Relaxed structures: SnSb2Te4

In SnSb2Te4, one Sb atom in 8 was replaced by V, W or Pt. All runs used one cell of 28 atoms, in which the atoms and the lattice relaxed.

V substituting for Sb in SnSb2Te4 (R-3m), 1 in 8, spin-polarized, relaxed in r2SCAN+rVV10:
{"group": "R3m", "cell": {"a": 8.608, "c": 41.535}, "sites": [["Sb", "3a", 0, 0, 0.5734], ["Sb", "9b", 0.001, 0.5005, 0.5744], ["Sb", "9b", 0.0017, 0.5009, 0.4268], ["Sn", "3a", 0, 0, 0.9997], ["Sn", "9b", 0.0028, 0.5014, 0.0014], ["Te", "3a", 0, 0, 0.1334], ["Te", "3a", 0, 0, 0.2887], ["Te", "3a", 0, 0, 0.7117], ["Te", "3a", 0, 0, 0.8677], ["Te", "9b", 0.0234, 0.5117, 0.1282], ["Te", "9b", 0.1669, 0.3338, 0.6225], ["Te", "9b", 0.1672, 0.3345, 0.2006], ["Te", "9b", 0.1755, 0.351, 0.0473], ["V", "3a", 0, 0, 0.4216]]}

V substituting for Sb in SnSb2Te4 (R-3m), 1 in 8, spin-polarized, relaxed in rVV10:
{"group": "R3m", "cell": {"a": 8.811, "c": 41.599}, "sites": [["Sb", "3a", 0, 0, 0.9285], ["Sb", "9b", 0.167, 0.334, 0.4052], ["Sb", "9b", 0.1673, 0.3346, 0.2607], ["Sn", "3a", 0, 0, 0.5007], ["Sn", "9b", 0.1679, 0.3358, 0.832], ["Te", "3a", 0, 0, 0.2123], ["Te", "3a", 0, 0, 0.3648], ["Te", "3a", 0, 0, 0.6347], ["Te", "3a", 0, 0, 0.7873], ["Te", "9b", 0.0012, 0.5006, 0.6348], ["Te", "9b", 0.0015, 0.5007, 0.2113], ["Te", "9b", 0.0216, 0.5108, 0.784], ["Te", "9b", 0.1814, 0.3628, 0.7036], ["V", "3a", 0, 0, 0.0769]]}

W substituting for Sb in SnSb2Te4 (R-3m), 1 in 8, spin-polarized, relaxed in r2SCAN+rVV10:
{"group": "R3m", "cell": {"a": 8.619, "c": 41.83}, "sites": [["Sb", "3a", 0, 0, 0.4276], ["Sb", "9b", 0.1669, 0.3338, 0.7584], ["Sb", "9b", 0.1671, 0.3341, 0.9072], ["Sn", "3a", 0, 0, 0.0029], ["Sn", "9b", 0.1678, 0.3357, 0.332], ["Te", "3a", 0, 0, 0.1316], ["Te", "3a", 0, 0, 0.2885], ["Te", "3a", 0, 0, 0.7114], ["Te", "3a", 0, 0, 0.8678], ["Te", "9b", 0.0008, 0.5004, 0.7105], ["Te", "9b", 0.0242, 0.5121, 0.2849], ["Te", "9b", 0.1669, 0.3337, 0.4653], ["Te", "9b", 0.1806, 0.3612, 0.2057], ["W", "3a", 0, 0, 0.5781]]}

W substituting for Sb in SnSb2Te4 (R-3m), 1 in 8, spin-polarized, relaxed in rVV10:
{"group": "R3m", "cell": {"a": 8.832, "c": 41.651}, "sites": [["Sb", "3a", 0, 0, 0.9295], ["Sb", "9b", 0.1667, 0.3335, 0.4055], ["Sb", "9b", 0.1672, 0.3344, 0.2607], ["Sn", "3a", 0, 0, 0.5026], ["Sn", "9b", 0.1677, 0.3354, 0.8323], ["Te", "3a", 0, 0, 0.2125], ["Te", "3a", 0, 0, 0.3653], ["Te", "3a", 0, 0, 0.6344], ["Te", "3a", 0, 0, 0.7874], ["Te", "9b", 0.0007, 0.5004, 0.6346], ["Te", "9b", 0.0022, 0.5011, 0.2112], ["Te", "9b", 0.0273, 0.5137, 0.7832], ["Te", "9b", 0.1821, 0.3642, 0.7035], ["W", "3a", 0, 0, 0.0757]]}

Pt substituting for Sb in SnSb2Te4 (R-3m), 1 in 8, relaxed in r2SCAN+rVV10:
{"group": "R3m", "cell": {"a": 8.596, "c": 41.506}, "sites": [["Pt", "3a", 0, 0, 0.9218], ["Sb", "3a", 0, 0, 0.0733], ["Sb", "9b", 0.0009, 0.5004, 0.9266], ["Sb", "9b", 0.0023, 0.5011, 0.0741], ["Sn", "3a", 0, 0, 0.4998], ["Sn", "9b", 0.0027, 0.5013, 0.5011], ["Te", "3a", 0, 0, 0.2116], ["Te", "3a", 0, 0, 0.3651], ["Te", "3a", 0, 0, 0.633], ["Te", "3a", 0, 0, 0.7876], ["Te", "9b", 0.0343, 0.5171, 0.6281], ["Te", "9b", 0.1673, 0.3346, 0.7008], ["Te", "9b", 0.169, 0.3379, 0.1231], ["Te", "9b", 0.1796, 0.3591, 0.5489]]}

Pt substituting for Sb in SnSb2Te4 (R-3m), 1 in 8, relaxed in rVV10:
{"group": "R3m", "cell": {"a": 8.814, "c": 41.471}, "sites": [["Pt", "3a", 0, 0, 0.9243], ["Sb", "3a", 0, 0, 0.0715], ["Sb", "9b", 0.0008, 0.5004, 0.9281], ["Sb", "9b", 0.0027, 0.5014, 0.072], ["Sn", "3a", 0, 0, 0.4991], ["Sn", "9b", 0.003, 0.5015, 0.501], ["Te", "3a", 0, 0, 0.2126], ["Te", "3a", 0, 0, 0.3623], ["Te", "3a", 0, 0, 0.6352], ["Te", "3a", 0, 0, 0.7864], ["Te", "9b", 0.0323, 0.5162, 0.6306], ["Te", "9b", 0.1676, 0.3352, 0.6984], ["Te", "9b", 0.1693, 0.3386, 0.1223], ["Te", "9b", 0.1806, 0.3612, 0.5505]]}
